La4Rh4PbSi3 (I4mm)

La4Rh4PbSi3 was modelled from CaRhSi (P4/nmm) by replacing Ca by Y, then replacing 25% of the Si by Pb in an ordered pattern, then replacing Y by La.

Our DFT code relaxed the cell in r2SCAN, with our DFT code's soft PAW datasets, plane waves to 500 eV, Gaussian smearing of 0.1 eV. A copy was also relaxed with the hybrid HSE06 (our DFT code), PBEsol (our DFT code) and the machine-learned potential PET-MAD-S 1.6.

Computing times, on virtual CPUs of a shared AMD EPYC server
Method | k-points | One run
r2SCAN (our DFT code) | 6×6×6 | 2.1 min on 1 CPU
PBEsol (our DFT code) | 6×6×6 | 74 s on 1 CPU
r2SCAN+SOC (our DFT code) | 6×6×6 | 2.3 min on 4 CPUs
OFR2 (VASP) | 6×6×6 | not given
HSE06 (our DFT code) | 6×6×6 | 95 s on 12 CPUs
PET-MAD-S 1.6 | n/a | 1.5 s on 1 CPU
One run is the wall time to compute the 12-atom cell from scratch, at fixed geometry with those k-points, plus any analysis of its bands, orbitals and charges, which differs between methods.

HSE06 tends to make a metal's bands too wide and its moments too large, so a GGA is often nearer to measurement. The density of states is a broadened average over interpolated bands, and can be 20% or more from the value at the Fermi level itself.

data_La4Rh4PbSi3
_symmetry_space_group_name_H-M 'I4mm'
_symmetry_Int_Tables_number 107
_cell_length_a 6.027
_cell_length_b 6.027
_cell_length_c 14.907
_cell_angle_alpha 90
_cell_angle_beta 90
_cell_angle_gamma 90
loop_
_atom_site_label
_atom_site_fract_x
_atom_site_fract_y
_atom_site_fract_z
Pb1 0 0 0.1421
Si1 0 0 0.6669
Si2 0 0.5 0.3381
La1 0 0 0.9046
La2 0 0 0.4047
La3 0 0.5 0.0908
Rh1 0.2567 0.2567 0.256

Property | r2SCAN | HSE06 | PBEsol | PET-MAD-S 1.6
Formation energy (eV/atom) | −0.869 | −0.989 | −0.818 | −0.872
Volume per atom (Å³) | 22.57 | 22.90 | 21.62 | 22.56
Bulk modulus (GPa) | n/a | n/a | 71 | 53
Density of states within 0.4 eV of E_F (states/eV per atom) | 0.84 | 0.38 | 0.89 | n/a
Shear modulus (GPa) | n/a | n/a | 33 | 28
Debye temperature from elasticity (K) | n/a | n/a | 240 | 225
Highest phonon at Γ (cm⁻¹) | 315 | 347 | 326 | 294

It has no band gap in r2SCAN, and the states at the Fermi level are mainly La d and Rh d. It has none in HSE06 either.

At 0 K, r2SCAN finds no imaginary vibration at the zone centre.